Cubic MgInNb6 from first principles

MgInNb6 was derived from MgNb3 (Pm-3n; itself made from Ta3Sn by substitution) by making a 1 + 1 superlattice of Mg and In (001) planes.

How was it computed?
GPAW relaxed the cell in PBEsol, with GPAW's PBE PAW data sets, plane waves to 550 eV, Gaussian smearing of 0.1 eV. That geometry also served for LAK (VASP). A copy was also relaxed with the machine-learned potential PET-MAD-S 1.6.

Computing times, on virtual CPUs of a shared server
Method | k-points | One run
PBEsol (GPAW) | 7×7×7 | 90 s on 2 CPUs
LAK (VASP) | 7×7×7 | not given
PET-MAD-S 1.6 | n/a | under 1 s on 1 CPU
One run is the wall time to compute the 8-atom cell from scratch, at fixed geometry with those k-points, plus any analysis of its bands, orbitals and charges, which differs between methods.

The density of states is a broadened average over interpolated bands, and can be 20% or more from the value at the Fermi level itself. A review of the runs doubts the density of states, as the average over energy may be far from the value at the Fermi level itself, and can even change the other way.

Where are the atoms?
Cubic, Pm-3 (No. 200), with a = 5.238 Å
In 1a (0, 0, 0)
Mg 1b (1/2, 1/2, 1/2)
Nb 6f (0, 1/2, 0.254)

What is known of its stability?
At 0 K, PET-MAD-S 1.6 finds it unstable, with imaginary vibration in a supercell of 64 atoms (down to 34i cm⁻¹). In PBEsol it is unstable against its elements.

What does the calculation predict?
Formation energy (eV/atom): PBEsol gives 0.130, PET-MAD-S 1.6 gives 0.098
Volume per atom (Å³): PBEsol gives 17.96, PET-MAD-S 1.6 gives 18.76
Bulk modulus (GPa): PET-MAD-S 1.6 gives 133
Density of states within 0.4 eV of E_F (states/eV per atom): PBEsol gives 1.35, LAK gives 1.21

It has no band gap in PBEsol, and the states at the Fermi level are mainly Nb d.